Relaxed structures: Pb3Sn2Se2Te3

Films of Pb3Sn2Se2Te3 were cut with (100) or (110) faces. Each has the bulk's composition, and bare surfaces. Indices refer to the conventional cell of the ordered crystal (C2/m). The in-plane lattice was held at the bulk's, and all atoms relaxed.

Pb3Sn2Se2Te3 (C2/m), relaxed in r2SCAN (VASP):
{"group": "C2/m", "cell": {"a": 14.841, "b": 4.478, "c": 10.938, "beta": 119.45}, "sites": [["Pb", "2a", 0, 0, 0], ["Pb", "4i", 0.2002, 0, 0.8136], ["Se", "4i", 0.094, 0.5, 0.8983], ["Sn", "4i", 0.0939, 0.5, 0.3899], ["Te", "2c", 0, 0, 0.5], ["Te", "4i", 0.2062, 0, 0.3062]]}

The (100) surface of Pb3Sn2Se2Te3 (C2/m), 12.8 Å film, relaxed in r2SCAN (VASP):
20
Lattice="10.9317 0 0 0 4.4779 0 0 0 24.6622" pbc="T T F"
Te 5.329 2.239 6.214
Pb 0.044 2.239 6.844
Sn 6.837 0 7.451
Se 1.491 0 7.857
Pb 3.803 2.239 8.873
Te 9.055 2.239 9.188
Se 5.469 0 9.925
Sn 10.785 0 10.329
Te 1.969 2.239 11.707
Pb 7.194 2.239 11.854
Pb 3.751 0 12.808
Te 8.976 0 12.955
Sn 0.16 2.239 14.334
Se 5.476 2.239 14.737
Te 1.89 0 15.474
Pb 7.142 0 15.789
Se 9.454 2.239 16.805
Sn 4.108 2.239 17.211
Pb 10.901 0 17.818
Te 5.616 0 18.448

The (100) surface of Pb3Sn2Se2Te3 (C2/m), 12.8 Å film, relaxed in PBEsol (GPAW):
20
Lattice="10.7728 0 0 0 4.4058 0 0 0 24.6622" pbc="T T F"
Te 5.26 2.203 6.414
Pb 0.242 2.203 6.93
Sn 6.767 0 7.683
Se 1.67 0 7.984
Pb 3.747 2.203 9.04
Te 8.954 2.203 9.13
Se 5.414 0 10.179
Sn 10.674 0 10.358
Te 1.836 2.203 11.724
Pb 7.128 2.203 11.802
Pb 3.658 0 12.861
Te 8.949 0 12.938
Sn 0.112 2.203 14.305
Se 5.372 2.203 14.483
Te 1.832 0 15.532
Pb 7.039 0 15.622
Se 9.115 2.203 16.678
Sn 4.019 2.203 16.979
Pb 10.544 0 17.732
Te 5.526 0 18.248

The (110) surface of Pb3Sn2Se2Te3 (C2/m), 8.3 Å film, relaxed in r2SCAN (VASP):
20
Lattice="7.7533 -0.0029 0 -2.6054 9.6466 0 0 0 20.5643" pbc="T T F"
Se 1.242 1.341 6.669
Sn 3.881 6.016 6.732
Te 5.198 3.521 7.179
Pb -0.117 8.624 7.47
Te 1.305 5.517 8.12
Pb 6.741 0.894 8.275
Pb 2.604 2.759 8.756
Te 5.173 7.523 8.952
Sn -1.123 4.668 9.879
Se 1.267 9.543 9.885
Se 0.007 2.168 10.68
Sn 2.397 7.044 10.685
Te 3.854 4.186 11.612
Pb -1.331 8.952 11.808
Pb 4.891 1.169 12.289
Te -0.031 6.195 12.444
Pb 1.39 3.088 13.094
Te 3.829 8.188 13.385
Sn 5.146 5.693 13.832
Se 2.636 0.724 13.895

The (110) surface of Pb3Sn2Se2Te3 (C2/m), 8.3 Å film, relaxed in PBEsol (GPAW):
20
Lattice="7.6387 -0.0004 0 -2.5638 9.5031 0 0 0 20.5643" pbc="T T F"
Se 1.173 1.292 6.673
Sn 3.834 5.943 6.818
Te 5.148 3.455 7.249
Pb -0.119 8.471 7.513
Te 1.259 5.441 8.135
Pb 6.598 0.842 8.317
Pb 2.533 2.684 8.758
Te 5.119 7.393 9.056
Sn -1.115 4.6 9.889
Se 1.237 9.446 9.881
Se 0.021 2.093 10.683
Sn 2.373 6.939 10.675
Te 3.778 4.145 11.508
Pb -1.275 8.855 11.806
Pb 4.863 1.193 12.247
Te -0.001 6.098 12.43
Pb 1.378 3.068 13.051
Te 3.749 8.083 13.315
Sn 5.063 5.595 13.746
Se 2.65 0.744 13.891
